Computed properties of Y2Ni2GeSi (P-6m2)

This crystal was built from La2Ni2GeSi (P-6m2) by replacing La by Y.

Our DFT code relaxed the cell in PBEsol, with our DFT code's soft PAW datasets, plane waves to 420 eV, Gaussian smearing of 0.1 eV. A copy was also relaxed with the machine-learned potential PET-OMat-S.

Computing times, on virtual CPUs of a shared Intel Xeon server
Method | k-points | One run
PBEsol (our DFT code) | 12×12×5 | 57 s on 1 CPU
revTPSS (VASP) | 12×12×5 | not given
HSE06 (our DFT code) | 10×10×4 | 56 s on 6 CPUs
PET-OMat-S | n/a | under 1 s on 1 CPU
One run is the wall time to compute the 6-atom cell from scratch, at fixed geometry with those k-points, plus any analysis of its bands, orbitals and charges, which differs between methods.

A machine-learned potential finds that this structure, once disturbed, distorts and gains at least 44 meV per atom. The properties listed below are for a state with no moment on Ni. The plasma energy is the unscreened one, from the bands' slopes on the Fermi surface, which was sampled on a fine grid of its own, and not on the k-mesh. It is not the plasmon's energy, which is shifted by transitions between bands. Among metals that have been measured, Drude fits to optical data mostly come within 10% of such values for simple and noble metals. They are up to about 40% lower for transition metals and their compounds, and lower still for strongly correlated ones. The mean over directions is a root mean square. The product ρλ of resistivity and mean free path follows from the Fermi surface alone, which was sampled on a fine grid of its own, and not on the k-mesh. It assumes one mean free path λ for all electrons, and gives neither ρ nor λ by itself. The smaller it is, the less resistivity a thin film's or wire's surfaces add. As a guide to real films it is rough: among metals that have been measured, fits to resistivity against thickness match it for some, and are larger for most, at times tenfold. The mean over directions is a harmonic one, and can be far from the value in any one direction: here the values in the basal plane and along c differ by a factor of up to 2.1.

Property | PBEsol | PET-OMat-S
Formation energy (eV/atom) | −0.815 | −0.778
Volume per atom (Å³) | 17.51 | 18.18
Drude plasma energy (mean over directions), in eV | 4.52 | n/a
Resistivity times mean free path, ρλ (mean over directions), in 10⁻¹⁶ Ω m² | 10.3 | n/a

It has no band gap in PBEsol, and the states at the Fermi level are mainly Ni d and Y d. It has none in HSE06 either.

At 0 K, PBEsol finds no imaginary vibration at the zone centre, though PET-OMat-S finds it unstable, with imaginary vibration in a supercell of 24 atoms (down to 31i cm⁻¹).

The crystal is hexagonal (P-6m2). Its primitive cell in POSCAR format:
Y2Ni2GeSi
1.0
4.0875 0 0
-2.0438 3.5399 0
0 0 7.2605
Si Ni Ge Y
1 2 1 2
Direct
0.6667 0.3333 0
0.3333 0.6667 0
0.6667 0.3333 0.5
0.3333 0.6667 0.5
0 0 0.2477
0 0 0.7523